Relaxed structures: PdCo3Si8

One point defect at a time was put into PdCo3Si8: Si vacancy (next to 4 Co and 6 Si); N interstitial. The perfect cell has 24 atoms. Its lattice was held, and the atoms relaxed.

A neutral Si vacancy (next to 4 Co and 6 Si) in PdCo3Si8 (Cmmm), 24-atom cell, relaxed in LDA:
23
Lattice="0 0 -7.5219 -7.5682 0 0 -3.7841 5.439 -3.7609" pbc="T T T"
Si -9.368 4.012 -9.406
Si -5.769 4.012 -9.406
Co -7.568 5.416 -9.363
Pd -3.784 5.431 -9.346
Si -7.568 1.457 -7.522
Co -9.385 2.736 -7.522
Co -5.752 2.736 -7.522
Si -3.784 3.77 -7.522
Si -7.568 4.104 -7.522
Si -5.545 1.441 -5.661
Si -2.023 1.441 -5.661
Co -7.568 5.416 -5.681
Pd -3.784 5.431 -5.697
Si -9.368 4.012 -5.638
Si -5.769 4.012 -5.638
Si -3.784 1.374 -3.761
Si -7.568 1.571 -3.761
Co -9.473 2.741 -3.761
Co -5.664 2.741 -3.761
Si -3.784 3.951 -3.761
Si -7.568 4.124 -3.761
Si -5.545 1.441 -1.861
Si -2.023 1.441 -1.861

A neutral N interstitial in PdCo3Si8 (Cmmm), 24-atom cell, relaxed in LDA:
25
Lattice="0 0 -7.5219 -7.5682 0 0 -3.7841 5.439 -3.7609" pbc="T T T"
Si -9.398 3.696 -9.4
Si -5.449 4.006 -9.401
Si -3.957 1.347 -7.515
Si -7.548 1.518 -7.531
Co -1.971 2.557 -7.502
Co -5.756 2.87 -7.543
Si -3.764 3.91 -7.514
Si -7.741 4.083 -7.53
Pd -7.156 0 -5.638
Co -4.348 0 -5.639
N -2.544 0 -5.625
Si -1.665 1.433 -5.64
Si -5.614 1.743 -5.639
Si -9.475 3.932 -5.644
Si -5.907 4.161 -5.645
Si -3.957 1.356 -3.769
Si -7.548 1.529 -3.753
Co -1.972 2.569 -3.782
Si -3.764 3.921 -3.77
Si -7.741 4.092 -3.754
Co -5.755 2.882 -3.741
Co -3.992 0 -1.885
Pd -0.038 0 -1.886
Si -2.123 1.277 -1.884
Si -5.691 1.507 -1.883
